Crystal record: Cs2Rb2Mg3CdP4 (Fmm2)

Cs2Rb2Mg3CdP4 was modelled from CsRbMg2P2 (P4mm) by replacing 25% of the Mg by Cd in an ordered pattern.

Our DFT code relaxed the cell in r2SCAN, with our DFT code's soft PAW datasets, plane waves to 500 eV, Gaussian smearing of 0.02 eV. That geometry also served for the hybrid HSE06 (VASP). A copy was also relaxed with PBEsol (our DFT code).

Computing times, on virtual CPUs of a shared AMD EPYC server
Method | k-points | One run
r2SCAN (our DFT code) | 4×4×4 | 93 s on 1 CPU
PBEsol (our DFT code) | 4×4×4 | 45 s on 1 CPU
DD-r2SCANH (VASP) | 3×3×3 | not given
HSE06 (VASP) | 3×3×3 | not given
One run is the wall time to compute the 12-atom cell from scratch, at fixed geometry with those k-points, plus any analysis of its bands, orbitals and charges, which differs between methods. One run of DD-r2SCANH (VASP) leaves out the run for its permittivity.

The formation energy's elemental references include orthorhombic P.

Band gap (eV): r2SCAN gives 1.60, HSE06 gives 1.90, PBEsol gives 1.19
Formation energy (eV/atom): r2SCAN gives −0.707, PBEsol gives −0.581
Volume per atom (Å³): r2SCAN gives 28.29, PBEsol gives 27.37
Mean static permittivity: r2SCAN gives 11.1
Bulk modulus (GPa): PBEsol gives 24

In r2SCAN the valence edge is mainly P p.

At 0 K, r2SCAN finds no imaginary vibration at the zone centre. Its r2SCAN energy of mixing from CsRbMg2P2 and CsRbCd2P2 in the P4mm structure is −3 meV/atom.

The crystal is orthorhombic (Fmm2). Its primitive cell in POSCAR format:
Cs2Rb2Mg3CdP4
1.0
-4.5056 4.5032 0
-4.5056 -4.5032 0
4.5056 0 8.3652
Cd Mg P Rb Cs
1 3 4 2 2
Direct
0.0699 0.0699 0.6398
0.5694 0.5694 0.6389
0.5696 0.0696 0.6393
0.0696 0.5696 0.6393
0.239 0.239 0.4682
0.7292 0.7292 0.4682
0.4087 0.8991 0.8079
0.8991 0.4087 0.8079
0.1436 0.6535 0.2971
0.6535 0.1436 0.2971
0.0067 0.0067 0.0038
0.4971 0.4971 0.0038